Computed properties of Ta5ZrCN2 (P3m1)

This crystal was modelled from Ta5NbCN2 (P3m1; itself made from Ta2N by substitution) by replacing Nb by Zr.

Method
The geometry is from r2SCAN (our DFT code, 500 eV cutoff) under symmetry constraints. Values from PBEsol (our DFT code) follow a separate relaxation.

Computing times, on virtual CPUs of a shared AMD EPYC server
Method | k-points | One run
r2SCAN (our DFT code) | 12×12×2 | 56 s on 1 CPU
PBEsol (our DFT code) | 12×12×2 | 42 s on 1 CPU
SCAN (VASP) | 12×12×2 | not given
TM (VASP) | 12×12×2 | not given
HSE06 (our DFT code) | 11×11×2 | 66 s on 4 CPUs
One run is the wall time to compute the 9-atom cell from scratch, at fixed geometry with those k-points, plus any analysis of its bands, orbitals and charges, which differs between methods.

The formation energy's elemental references include diamond-cubic C. The resistivity is only the part that phonons cause in a perfect, ordered crystal, by the Boltzmann equation with harmonic phonons and no thermal expansion. In tests, half of 74 compounds measured 1.1 to 2 times r2SCAN's value, or 1.2 to 2.1 times PBEsol's, in part from their defects. A quarter measured more, carbides often several times as much, and a few about a third less than was computed. Spin-orbit coupling is left out, and can matter with Ta: in tests with Ta, W, Re, Ir and Pt, leaving it out put the resistivity 4 to 36% low. The mean over directions is the inverse of the mean conductivity, and is near a polycrystal's value.

Structure
The crystal is trigonal, P3m1 (No. 156), with a = 3.121 Å, c = 14.846 Å. Its sites are C 1b (1/3, 2/3, 0.6680); N 1b (1/3, 2/3, 0.9951), 1b (1/3, 2/3, 0.3403); Zr 1a (0, 0, 0.2475); Ta 1c (2/3, 1/3, 0.0780), 1a (0, 0, 0.5840), 1c (2/3, 1/3, 0.4219), 1a (0, 0, 0.9131), 1c (2/3, 1/3, 0.7522).

Properties
Method | Formation energy (eV/atom) | Volume per atom (Å³) | Resistivity from phonons at 300 K (mean over directions), in μΩ cm | Bulk modulus (GPa)
r2SCAN | −0.942 | 13.92 | 20.9 | n/a
PBEsol | −0.929 | 13.72 | 19.7 | 263

It has no band gap in r2SCAN, and the states at the Fermi level are mainly Ta d. It has none in HSE06 either.

Stability
At 0 K, r2SCAN finds no imaginary vibration in a supercell of 450 atoms.